Relaxed structures: Mn3PtN

Biaxial strain was applied to Mn3PtN in the (10-10) plane. Positive strain is tensile. The atoms and the rest of the lattice relaxed, so that the only stress is the imposed one.

Mn3PtN (R-3m), spin-polarized, relaxed in PBEsol (VASP):
{"group": "R-3m", "cell": {"a": 5.392, "c": 6.554}, "sites": [["Mn", "9e", 0, 0.5, 0], ["N", "3b", 0, 0, 0.5], ["Pt", "3a", 0, 0, 0]]}

Mn3PtN (R-3m), +1% biaxial strain in the (10-10) plane, spin-polarized, relaxed in PBEsol (VASP):
{"group": "C2/m", "cell": {"a": 5.387, "b": 5.446, "c": 3.788, "beta": 90.65}, "sites": [["Mn", "2b", 0, 0.5, 0], ["Mn", "4f", 0.25, 0.25, 0.5], ["N", "2d", 0, 0.5, 0.5], ["Pt", "2a", 0, 0, 0]]}

Mn3PtN (R-3m), +2% biaxial strain in the (10-10) plane, spin-polarized, relaxed in PBEsol (VASP):
{"group": "C2/m", "cell": {"a": 5.41, "b": 5.5, "c": 3.734, "beta": 92.11}, "sites": [["Mn", "2b", 0, 0.5, 0], ["Mn", "4f", 0.25, 0.25, 0.5], ["N", "2d", 0, 0.5, 0.5], ["Pt", "2a", 0, 0, 0]]}

Mn3PtN (R-3m), +3% biaxial strain in the (10-10) plane, spin-polarized, relaxed in PBEsol (VASP):
{"group": "C2/m", "cell": {"a": 5.434, "b": 5.554, "c": 3.734, "beta": 92.97}, "sites": [["Mn", "2b", 0, 0.5, 0], ["Mn", "4f", 0.25, 0.25, 0.5], ["N", "2d", 0, 0.5, 0.5], ["Pt", "2a", 0, 0, 0]]}

Mn3PtN (R-3m), +3% biaxial strain in the (10-10) plane, other dimensions held, spin-polarized, relaxed in PBEsol (VASP):
{"group": "C2/m", "cell": {"a": 5.472, "b": 5.554, "c": 3.841, "beta": 91.19}, "sites": [["Mn", "2b", 0, 0.5, 0], ["Mn", "4f", 0.25, 0.25, 0.5], ["N", "2d", 0, 0.5, 0.5], ["Pt", "2a", 0, 0, 0]]}
